Computed properties of ZrZnSn (P63/mmc)

ZrZnSn was derived from ZrPdSn (P63mc) by replacing Pd by Zn.

Method
Structure relaxed by r2SCAN in our DFT code. Relaxed separately: PBEsol (our DFT code).

Computing times, on virtual CPUs of a shared AMD EPYC server
Method | k-points | One run
r2SCAN (our DFT code) | 9×9×5 | 42 s on 1 CPU
PBEsol (our DFT code) | 9×9×5 | 24 s on 1 CPU
LAK (VASP) | 9×9×5 | not given
HSE06 (our DFT code) | 7×7×4 | 1.9 min on 2 CPUs
One run is the wall time to compute the 6-atom cell from scratch, at fixed geometry with those k-points, plus any analysis of its bands, orbitals and charges, which differs between methods.

A machine-learned potential finds that this structure, once disturbed, distorts and gains at least 86 meV per atom. The plasma energy is the unscreened one, from the bands' slopes on the Fermi surface, which was sampled on a fine grid of its own, and not on the k-mesh. It is not the plasmon's energy, which is shifted by transitions between bands. Among metals that have been measured, Drude fits to optical data mostly come within 10% of such values for simple and noble metals. They are up to about 40% lower for transition metals and their compounds, and lower still for strongly correlated ones. The mean over directions is a root mean square, and can be far from the value in any one direction: here the values in the basal plane and along c differ by a factor of up to 1.5. The product ρλ of resistivity and mean free path follows from the Fermi surface alone, which was sampled on a fine grid of its own, and not on the k-mesh. It assumes one mean free path λ for all electrons, and gives neither ρ nor λ by itself. The smaller it is, the less resistivity a thin film's or wire's surfaces add. As a guide to real films it is rough: among metals that have been measured, fits to resistivity against thickness match it for some, and are larger for most, at times tenfold. The mean over directions is a harmonic one, and can be far from the value in any one direction: here the values in the basal plane and along c differ by a factor of up to 2.5.

Properties
Formation energy (eV/atom): r2SCAN gives −0.275, PBEsol gives −0.309
Volume per atom (Å³): r2SCAN gives 19.63, PBEsol gives 19.13
Drude plasma energy (mean over directions), in eV: r2SCAN gives 4.38, PBEsol gives 4.23
Resistivity times mean free path, ρλ (mean over directions), in 10⁻¹⁶ Ω m²: r2SCAN gives 12.8, PBEsol gives 11.5

It has no band gap in r2SCAN, and the states at the Fermi level are mainly Zr d. It has none in HSE06 either.

Stability
At 0 K, PBEsol finds it unstable against strain.

Structure
The crystal is hexagonal (P63/mmc). Its primitive cell in JSON:
{"lattice_angstrom": [[4.5783, 0.0, 0.0], [-2.2891, 3.9649, 0.0], [0.0, 0.0, 6.4894]], "species": ["Zr", "Zr", "Zn", "Zn", "Sn", "Sn"], "fractional": [[0.0, 0.0, 0.9765], [0.0, 0.0, 0.4765], [0.3333, 0.6667, 0.2265], [0.6667, 0.3333, 0.7265], [0.3333, 0.6667, 0.7265], [0.6667, 0.3333, 0.2265]]}